Computed properties of Ta2NbC3 (C2/m)

The starting structure is that of TaC (Fm-3m), with 1/3 of the Ta replaced by Nb in one ordered arrangement.

The geometry is from PBEsol (GPAW, 500 eV cutoff) under symmetry constraints. Values from the machine-learned potential PET-OMat-S follow a separate relaxation.

Computing times, on virtual CPUs of a shared server
Method | k-points | One run
PBEsol (GPAW) | 10×5×10 | 4.1 min on 8 CPUs
PET-OMat-S | n/a | under 1 s on 1 CPU
One run is the wall time to compute the 12-atom cell from scratch, at fixed geometry with those k-points, plus any analysis of its bands, orbitals and charges, which differs between methods.

The density of states is a broadened average over interpolated bands, and can be 20% or more from the value at the Fermi level itself. The formation energy's elemental references include diamond-cubic C.

Property | PBEsol | PET-OMat-S
Formation energy (eV/atom) | −0.673 | −0.606
Volume per atom (Å³) | 10.97 | 11.30
Bulk modulus (GPa) | n/a | 303
Density of states within 0.4 eV of E_F (states/eV per atom) | 0.32 | n/a

It has no band gap in PBEsol, and the states at the Fermi level are mainly Ta d and Nb d.

At 0 K, PET-OMat-S finds no imaginary vibration in a supercell of 24 atoms.

{"space_group": "C2/m (No. 12)", "abc_angstrom": [13.691, 3.142, 6.286], "angles": [90, 103.26, 90], "sites": [["C", "4i", 0.3338, 0, 0.1651], ["C", "2c", 0, 0, 0.5], ["C", "4i", 0.6652, 0, 0.3307], ["C", "2a", 0, 0, 0], ["Nb", "4i", 0.1685, 0, 0.5827], ["Ta", "4i", 0.1677, 0, 0.0852], ["Ta", "4i", 0.4998, 0, 0.2516]]}